Crystal record: ZrPtAl (P63/mmc)

ZrPtAl was built from TiPtAl (P63/mmc) by replacing Ti by Zr.

r2SCAN: meta-GGA DFT (our DFT code), gave the structure
HSE06: hybrid DFT (our DFT code), relaxed for itself
PBEsol: plane-wave DFT (our DFT code), relaxed for itself

Computing times, on virtual CPUs of a shared Intel Xeon server
Method | k-points | One run
r2SCAN (our DFT code) | 11×11×8 | 2.2 min on 1 CPU
PBEsol (our DFT code) | 11×11×8 | 68 s on 1 CPU
MS0 (VASP) | 11×11×8 | not given
r2SCAN+SOC (our DFT code) | 11×11×8 | 3.6 min on 2 CPUs
HSE06 (our DFT code) | 9×9×7 | 2 min on 6 CPUs
RPA@r2SCAN (VASP) | n/a | not given
One run is the wall time to compute the 6-atom cell from scratch, at fixed geometry with those k-points, plus any analysis of its bands, orbitals and charges, which differs between methods. The RPA's time for a cell covers about twenty starts of its program, on the primitive cell and several k-meshes, which count as one run.

A machine-learned potential finds that this structure, once disturbed, distorts and gains at least 59 meV per atom. HSE06 tends to make a metal's bands too wide and its moments too large, so a GGA is often nearer to measurement. The density of states is a broadened average over interpolated bands, and can be 20% or more from the value at the Fermi level itself.

The crystal is hexagonal (P63/mmc). Its primitive cell in extended XYZ format, in Å:
6
Lattice="2.2528 0 3.902 2.2528 0 -3.902 0 5.8835 0" pbc="T T T"
Al 2.253 4.413 -1.301
Al 2.253 1.471 1.301
Zr 0 0 0
Zr 0 2.942 0
Pt 2.253 1.471 -1.301
Pt 2.253 4.413 1.301

Property | r2SCAN | HSE06 | PBEsol
Formation energy (eV/atom) | −1.034 | −1.093 | −0.978
Volume per atom (Å³) | 17.24 | 17.14 | 16.84
Bulk modulus (GPa) | n/a | n/a | 158
Density of states at E_F (states/eV per atom) | 0.59 | 0.46 | 0.55
Shear modulus (GPa) | n/a | n/a | 55
Debye temperature from elasticity (K) | n/a | n/a | 302

It has no band gap in r2SCAN, and the states at the Fermi level are mainly Zr d and Al p. It has none in HSE06 either. The force field EAM disagrees on the shear modulus, giving 31 GPa. The machine-learned potential SevenNet-0 disagrees on the shear modulus, giving 34 GPa.

At 0 K, r2SCAN finds no imaginary vibration at the zone centre, though the machine-learned potential SevenNet-0 finds it unstable, with imaginary vibration at the zone centre (down to 73i cm⁻¹). The RPA's numerical error is about 5 meV per atom in a crystal with a clear gap and 15 in one without, or at times three times that, so it doesn't resolve smaller differences. In RPA@r2SCAN (VASP), at the r2SCAN geometry, this crystal's formation energy from the elements is −0.993 eV/atom.